BaAg2MnTe4 (I222)

This crystal was modelled from BaAg2MnS4 (I222) by replacing S by Te.

How was it computed?
We optimised the atoms and lattice with plane-wave PBEsol in VASP, keeping the symmetry. We then ran the hybrid HSE06 (VASP) on the result. For comparison we relaxed it with r2SCAN (VASP).

Computing times, on virtual CPUs of a shared Intel Xeon server
Method | k-points | One run
PBEsol (VASP) | 8×8×8 | not given
r2SCAN (VASP) | 8×8×8 | not given
MS1 (VASP) | 8×8×8 | not given
HSE06 (VASP) | 6×6×6 | not given
PBEsol+DMFT (w2dynamics) | 6×6×6 | 8.1 min on 8 CPUs
One run is the wall time to compute the 8-atom cell from scratch, at fixed geometry with those k-points, plus any analysis of its bands, orbitals and charges, which differs between methods. HSE06 (VASP) takes its exact exchange from every second k-point along each axis. DMFT's k-points and times are for primitive cells, which can have fewer atoms, and one run covers its bands and all the iterations of its loop.

The cell's proportions changed by 26% as it relaxed. The formation energy's elemental references include antiferromagnetic fcc Mn. HSE06 tends to make a metal's bands too wide and its moments too large, so a GGA is often nearer to measurement. The density of states is a broadened average over interpolated bands, and can be 20% or more from the value at the Fermi level itself. Bulk BaAg2MnTe4 was computed with parallel spins. At its relaxed geometry under PBEsol, one antiparallel start ends within 15 meV per magnetic atom, so the true order is left open.

Where are the atoms?
data_BaAg2MnTe4
_symmetry_space_group_name_H-M 'I222'
_symmetry_Int_Tables_number 23
_cell_length_a 7.267
_cell_length_b 7.83
_cell_length_c 8.236
_cell_angle_alpha 90
_cell_angle_beta 90
_cell_angle_gamma 90
loop_
_atom_site_label
_atom_site_fract_x
_atom_site_fract_y
_atom_site_fract_z
Te1 0.2023 0.2964 0.3388
Mn1 0.5 0 0
Ag1 0 0 0.3184
Ba1 0 0.5 0

What does the calculation predict?
Property | PBEsol | HSE06 | r2SCAN
Formation energy (eV/atom) | −0.393 | n/a | −0.632
Spin moment per atom (μB) | 0.43 | 0.42 | 0.47
Volume per atom (Å³) | 29.29 | n/a | 32.03
Density of states at E_F (states/eV per atom) | 0.35 | 0.25 | 0.49

It has no band gap in PBEsol, and the states at the Fermi level are mainly Te p and Mn d. It has none in HSE06 either. The machine-learned potential MACE-MPA-0 has no result, as it relaxes the crystal to another structure. Dynamical mean-field theory (PBEsol+DMFT in w2dynamics; U = 6.8 eV and J = 0.76 eV on Mn d; a static U of 2 eV on Te p) describes the paramagnet at 600 K. Such results depend on U and J, and some true Mott insulators stay metals. The paramagnet is a metal whose carriers scatter off the localised d electrons of Mn, so no mass enhancement is given. It has unscreened d moments of up to 4.3 μB.